Relaxed structures: HgZn3Te4

In HgZn3Te4, a fraction x of the Zn atoms was replaced by Cd. Every composition used one cell of 8 atoms with 3 of these sites, and the atoms and the lattice relaxed.

HgZn3Te4 (Pmm2), relaxed in HSE06:
{"group": "Pmm2", "cell": {"a": 4.412, "b": 8.832, "c": 6.256}, "sites": [["Hg", "1c", 0.5, 0, 0.9979], ["Te", "1a", 0, 0, 0.2774], ["Te", "1b", 0, 0.5, 0.2432], ["Te", "2h", 0.5, 0.2619, 0.7406], ["Zn", "1d", 0.5, 0.5, 0.0004], ["Zn", "2g", 0, 0.2573, 0.4999]]}

HgZn2CdTe4 (Pm), relaxed in HSE06:
{"group": "Pm", "cell": {"a": 6.354, "b": 4.482, "c": 8.992, "beta": 90.03}, "sites": [["Cd", "1a", 0.4996, 0, 0.7411], ["Hg", "1b", 0.9983, 0.5, 0.0099], ["Te", "1a", 0.2339, 0, 0.4875], ["Te", "1a", 0.2684, 0, 0.0103], ["Te", "1b", 0.7332, 0.5, 0.2625], ["Te", "1b", 0.7685, 0.5, 0.7392], ["Zn", "1a", 0.4984, 0, 0.2569], ["Zn", "1b", 0.9996, 0.5, 0.4925]]}

HgZnCd2Te4 (Pmm2), relaxed in HSE06:
{"group": "Pmm2", "cell": {"a": 4.559, "b": 9.12, "c": 6.474}, "sites": [["Cd", "2g", 0, 0.2585, 0.4999], ["Hg", "1c", 0.5, 0, 0.9996], ["Te", "1a", 0, 0, 0.2584], ["Te", "1b", 0, 0.5, 0.224], ["Te", "2h", 0.5, 0.2614, 0.7595], ["Zn", "1d", 0.5, 0.5, 0.9992]]}
